Relaxed structures: Zn5S2Se2Te

In Zn5S2Se2Te, every Zn atom was replaced by Mg, Cd or Hg. Each began in the structure of Zn5S2Se2Te, and the atoms and the lattice relaxed within its symmetry.

Zn5S2Se2Te (R3m), relaxed in AM05 (VASP):
{"group": "R3m", "cell": {"a": 3.981, "c": 48.888}, "sites": [["S", "3a", 0, 0, 0.4844], ["S", "3a", 0, 0, 0.9467], ["Se", "3a", 0, 0, 0.087], ["Se", "3a", 0, 0, 0.216], ["Te", "3a", 0, 0, 0.683], ["Zn", "3a", 0, 0, 0.1372], ["Zn", "3a", 0, 0, 0.2662], ["Zn", "3a", 0, 0, 0.5321], ["Zn", "3a", 0, 0, 0.7367], ["Zn", "3a", 0, 0, 0.9939]]}

Zn5S2Se2Te (R3m), relaxed in HISS (our DFT code):
{"group": "R3m", "cell": {"a": 3.989, "c": 49.003}, "sites": [["S", "3a", 0, 0, 0.4845], ["S", "3a", 0, 0, 0.9467], ["Se", "3a", 0, 0, 0.087], ["Se", "3a", 0, 0, 0.216], ["Te", "3a", 0, 0, 0.683], ["Zn", "3a", 0, 0, 0.1371], ["Zn", "3a", 0, 0, 0.2661], ["Zn", "3a", 0, 0, 0.5322], ["Zn", "3a", 0, 0, 0.7368], ["Zn", "3a", 0, 0, 0.994]]}

Zn5S2Se2Te (R3m), relaxed in vdW-DF-C09 (SIESTA):
{"group": "R3m", "cell": {"a": 4.004, "c": 49.245}, "sites": [["S", "3a", 0, 0, 0.0538], ["S", "3a", 0, 0, 0.5156], ["Se", "3a", 0, 0, 0.7841], ["Se", "3a", 0, 0, 0.9126], ["Te", "3a", 0, 0, 0.3169], ["Zn", "3a", 0, 0, 0.0066], ["Zn", "3a", 0, 0, 0.263], ["Zn", "3a", 0, 0, 0.468], ["Zn", "3a", 0, 0, 0.7338], ["Zn", "3a", 0, 0, 0.8623]]}

Mg5S2Se2Te (R3m), relaxed in r2SCAN (our DFT code):
{"group": "R3m", "cell": {"a": 4.197, "c": 51.396}, "sites": [["Mg", "3a", 0, 0, 0.1379], ["Mg", "3a", 0, 0, 0.2656], ["Mg", "3a", 0, 0, 0.532], ["Mg", "3a", 0, 0, 0.7377], ["Mg", "3a", 0, 0, 0.9935], ["S", "3a", 0, 0, 0.4844], ["S", "3a", 0, 0, 0.9458], ["Se", "3a", 0, 0, 0.0877], ["Se", "3a", 0, 0, 0.2154], ["Te", "3a", 0, 0, 0.6834]]}

Mg5S2Se2Te (R3m), relaxed in PBEsol (our DFT code):
{"group": "R3m", "cell": {"a": 4.187, "c": 51.235}, "sites": [["Mg", "3a", 0, 0, 0.0066], ["Mg", "3a", 0, 0, 0.2623], ["Mg", "3a", 0, 0, 0.4681], ["Mg", "3a", 0, 0, 0.7344], ["Mg", "3a", 0, 0, 0.8619], ["S", "3a", 0, 0, 0.0544], ["S", "3a", 0, 0, 0.5157], ["Se", "3a", 0, 0, 0.7846], ["Se", "3a", 0, 0, 0.9122], ["Te", "3a", 0, 0, 0.3165]]}

Mg5S2Se2Te (R3m), relaxed in AM05 (VASP):
{"group": "R3m", "cell": {"a": 4.2, "c": 51.411}, "sites": [["Mg", "3a", 0, 0, 0.1381], ["Mg", "3a", 0, 0, 0.2656], ["Mg", "3a", 0, 0, 0.5319], ["Mg", "3a", 0, 0, 0.7377], ["Mg", "3a", 0, 0, 0.9934], ["S", "3a", 0, 0, 0.4843], ["S", "3a", 0, 0, 0.9457], ["Se", "3a", 0, 0, 0.0878], ["Se", "3a", 0, 0, 0.2154], ["Te", "3a", 0, 0, 0.6834]]}

Mg5S2Se2Te (R3m), relaxed in r2SCAN+D3(BJ) (our DFT code):
{"group": "R3m", "cell": {"a": 4.173, "c": 51.109}, "sites": [["Mg", "3a", 0, 0, 0.1379], ["Mg", "3a", 0, 0, 0.2656], ["Mg", "3a", 0, 0, 0.5319], ["Mg", "3a", 0, 0, 0.7377], ["Mg", "3a", 0, 0, 0.9935], ["S", "3a", 0, 0, 0.4844], ["S", "3a", 0, 0, 0.9457], ["Se", "3a", 0, 0, 0.0877], ["Se", "3a", 0, 0, 0.2154], ["Te", "3a", 0, 0, 0.6834]]}

Mg5S2Se2Te (R3m), relaxed in TM (VASP):
{"group": "R3m", "cell": {"a": 4.172, "c": 51.142}, "sites": [["Mg", "3a", 0, 0, 0.138], ["Mg", "3a", 0, 0, 0.2656], ["Mg", "3a", 0, 0, 0.5319], ["Mg", "3a", 0, 0, 0.7378], ["Mg", "3a", 0, 0, 0.9933], ["S", "3a", 0, 0, 0.4844], ["S", "3a", 0, 0, 0.9456], ["Se", "3a", 0, 0, 0.0878], ["Se", "3a", 0, 0, 0.2154], ["Te", "3a", 0, 0, 0.6835]]}

Mg5S2Se2Te (R3m), relaxed in HISS (our DFT code):
{"group": "R3m", "cell": {"a": 4.187, "c": 51.302}, "sites": [["Mg", "3a", 0, 0, 0.1379], ["Mg", "3a", 0, 0, 0.2656], ["Mg", "3a", 0, 0, 0.5319], ["Mg", "3a", 0, 0, 0.7377], ["Mg", "3a", 0, 0, 0.9935], ["S", "3a", 0, 0, 0.4845], ["S", "3a", 0, 0, 0.9458], ["Se", "3a", 0, 0, 0.0877], ["Se", "3a", 0, 0, 0.2154], ["Te", "3a", 0, 0, 0.6833]]}

Mg5S2Se2Te (R3m), relaxed in HSE06 (our DFT code):
{"group": "R3m", "cell": {"a": 4.198, "c": 51.417}, "sites": [["Mg", "3a", 0, 0, 0.1379], ["Mg", "3a", 0, 0, 0.2656], ["Mg", "3a", 0, 0, 0.5319], ["Mg", "3a", 0, 0, 0.7376], ["Mg", "3a", 0, 0, 0.9935], ["S", "3a", 0, 0, 0.4844], ["S", "3a", 0, 0, 0.9458], ["Se", "3a", 0, 0, 0.0877], ["Se", "3a", 0, 0, 0.2154], ["Te", "3a", 0, 0, 0.6833]]}

Mg5S2Se2Te (R3m), relaxed in vdW-DF-C09 (SIESTA):
{"group": "R3m", "cell": {"a": 4.22, "c": 51.558}, "sites": [["Mg", "3a", 0, 0, 0.1381], ["Mg", "3a", 0, 0, 0.2657], ["Mg", "3a", 0, 0, 0.532], ["Mg", "3a", 0, 0, 0.7377], ["Mg", "3a", 0, 0, 0.9935], ["S", "3a", 0, 0, 0.4843], ["S", "3a", 0, 0, 0.9456], ["Se", "3a", 0, 0, 0.0878], ["Se", "3a", 0, 0, 0.2154], ["Te", "3a", 0, 0, 0.6834]]}

Cd5S2Se2Te (R3m), relaxed in AM05 (VASP):
{"group": "R3m", "cell": {"a": 4.306, "c": 52.857}, "sites": [["Cd", "3a", 0, 0, 0.0057], ["Cd", "3a", 0, 0, 0.2634], ["Cd", "3a", 0, 0, 0.4678], ["Cd", "3a", 0, 0, 0.7339], ["Cd", "3a", 0, 0, 0.8628], ["S", "3a", 0, 0, 0.0534], ["S", "3a", 0, 0, 0.5158], ["Se", "3a", 0, 0, 0.7841], ["Se", "3a", 0, 0, 0.913], ["Te", "3a", 0, 0, 0.3167]]}

Cd5S2Se2Te (R3m), relaxed in r2SCAN+D3(BJ) (our DFT code):
{"group": "R3m", "cell": {"a": 4.299, "c": 52.716}, "sites": [["Cd", "3a", 0, 0, 0.1373], ["Cd", "3a", 0, 0, 0.2661], ["Cd", "3a", 0, 0, 0.5322], ["Cd", "3a", 0, 0, 0.7367], ["Cd", "3a", 0, 0, 0.9941], ["S", "3a", 0, 0, 0.4842], ["S", "3a", 0, 0, 0.9463], ["Se", "3a", 0, 0, 0.0871], ["Se", "3a", 0, 0, 0.2159], ["Te", "3a", 0, 0, 0.6834]]}

Cd5S2Se2Te (R3m), relaxed in TM (VASP):
{"group": "R3m", "cell": {"a": 4.305, "c": 52.721}, "sites": [["Cd", "3a", 0, 0, 0.1374], ["Cd", "3a", 0, 0, 0.2662], ["Cd", "3a", 0, 0, 0.5322], ["Cd", "3a", 0, 0, 0.7367], ["Cd", "3a", 0, 0, 0.9942], ["S", "3a", 0, 0, 0.484], ["S", "3a", 0, 0, 0.9462], ["Se", "3a", 0, 0, 0.0871], ["Se", "3a", 0, 0, 0.2159], ["Te", "3a", 0, 0, 0.6834]]}

Cd5S2Se2Te (R3m), relaxed in HISS (our DFT code):
{"group": "R3m", "cell": {"a": 4.302, "c": 52.818}, "sites": [["Cd", "3a", 0, 0, 0.1372], ["Cd", "3a", 0, 0, 0.266], ["Cd", "3a", 0, 0, 0.5322], ["Cd", "3a", 0, 0, 0.7366], ["Cd", "3a", 0, 0, 0.9943], ["S", "3a", 0, 0, 0.4842], ["S", "3a", 0, 0, 0.9465], ["Se", "3a", 0, 0, 0.087], ["Se", "3a", 0, 0, 0.2159], ["Te", "3a", 0, 0, 0.6833]]}

Cd5S2Se2Te (R3m), relaxed in HSE06 (our DFT code):
{"group": "R3m", "cell": {"a": 4.327, "c": 53.117}, "sites": [["Cd", "3a", 0, 0, 0.0057], ["Cd", "3a", 0, 0, 0.2634], ["Cd", "3a", 0, 0, 0.4678], ["Cd", "3a", 0, 0, 0.734], ["Cd", "3a", 0, 0, 0.8628], ["S", "3a", 0, 0, 0.0535], ["S", "3a", 0, 0, 0.5158], ["Se", "3a", 0, 0, 0.7841], ["Se", "3a", 0, 0, 0.913], ["Te", "3a", 0, 0, 0.3167]]}

Cd5S2Se2Te (R3m), relaxed in vdW-DF-C09 (SIESTA):
{"group": "R3m", "cell": {"a": 4.299, "c": 52.858}, "sites": [["Cd", "3a", 0, 0, 0.1374], ["Cd", "3a", 0, 0, 0.2661], ["Cd", "3a", 0, 0, 0.5321], ["Cd", "3a", 0, 0, 0.7367], ["Cd", "3a", 0, 0, 0.9939], ["S", "3a", 0, 0, 0.4841], ["S", "3a", 0, 0, 0.9462], ["Se", "3a", 0, 0, 0.0872], ["Se", "3a", 0, 0, 0.216], ["Te", "3a", 0, 0, 0.6835]]}

Hg5S2Se2Te (R3m), relaxed in AM05 (VASP):
{"group": "R3m", "cell": {"a": 4.335, "c": 53.352}, "sites": [["Hg", "3a", 0, 0, 0.1371], ["Hg", "3a", 0, 0, 0.2662], ["Hg", "3a", 0, 0, 0.5323], ["Hg", "3a", 0, 0, 0.7362], ["Hg", "3a", 0, 0, 0.9943], ["S", "3a", 0, 0, 0.4842], ["S", "3a", 0, 0, 0.9469], ["Se", "3a", 0, 0, 0.0868], ["Se", "3a", 0, 0, 0.2161], ["Te", "3a", 0, 0, 0.6833]]}

Hg5S2Se2Te (R3m), relaxed in r2SCAN+D3(BJ) (our DFT code):
{"group": "R3m", "cell": {"a": 4.325, "c": 53.238}, "sites": [["Hg", "3a", 0, 0, 0.1373], ["Hg", "3a", 0, 0, 0.2662], ["Hg", "3a", 0, 0, 0.5323], ["Hg", "3a", 0, 0, 0.7363], ["Hg", "3a", 0, 0, 0.994], ["S", "3a", 0, 0, 0.4842], ["S", "3a", 0, 0, 0.9466], ["Se", "3a", 0, 0, 0.087], ["Se", "3a", 0, 0, 0.2161], ["Te", "3a", 0, 0, 0.6834]]}

Hg5S2Se2Te (R3m), relaxed in TM (VASP):
{"group": "R3m", "cell": {"a": 4.337, "c": 53.323}, "sites": [["Hg", "3a", 0, 0, 0.1374], ["Hg", "3a", 0, 0, 0.2663], ["Hg", "3a", 0, 0, 0.5323], ["Hg", "3a", 0, 0, 0.7363], ["Hg", "3a", 0, 0, 0.9941], ["S", "3a", 0, 0, 0.4841], ["S", "3a", 0, 0, 0.9465], ["Se", "3a", 0, 0, 0.087], ["Se", "3a", 0, 0, 0.2161], ["Te", "3a", 0, 0, 0.6834]]}

Hg5S2Se2Te (R3m), relaxed in HISS (our DFT code):
{"group": "R3m", "cell": {"a": 4.317, "c": 52.996}, "sites": [["Hg", "3a", 0, 0, 0.1369], ["Hg", "3a", 0, 0, 0.2662], ["Hg", "3a", 0, 0, 0.5323], ["Hg", "3a", 0, 0, 0.736], ["Hg", "3a", 0, 0, 0.9946], ["S", "3a", 0, 0, 0.4842], ["S", "3a", 0, 0, 0.947], ["Se", "3a", 0, 0, 0.0868], ["Se", "3a", 0, 0, 0.2161], ["Te", "3a", 0, 0, 0.6832]]}

Hg5S2Se2Te (R3m), relaxed in HSE06 (our DFT code):
{"group": "R3m", "cell": {"a": 4.347, "c": 53.472}, "sites": [["Hg", "3a", 0, 0, 0.0056], ["Hg", "3a", 0, 0, 0.2638], ["Hg", "3a", 0, 0, 0.4677], ["Hg", "3a", 0, 0, 0.7339], ["Hg", "3a", 0, 0, 0.863], ["S", "3a", 0, 0, 0.053], ["S", "3a", 0, 0, 0.5158], ["Se", "3a", 0, 0, 0.7839], ["Se", "3a", 0, 0, 0.9132], ["Te", "3a", 0, 0, 0.3167]]}

Hg5S2Se2Te (R3m), relaxed in vdW-DF-C09 (SIESTA):
{"group": "R3m", "cell": {"a": 4.341, "c": 53.262}, "sites": [["Hg", "3a", 0, 0, 0.0062], ["Hg", "3a", 0, 0, 0.2635], ["Hg", "3a", 0, 0, 0.4679], ["Hg", "3a", 0, 0, 0.7335], ["Hg", "3a", 0, 0, 0.8624], ["S", "3a", 0, 0, 0.0537], ["S", "3a", 0, 0, 0.516], ["Se", "3a", 0, 0, 0.7839], ["Se", "3a", 0, 0, 0.913], ["Te", "3a", 0, 0, 0.3167]]}
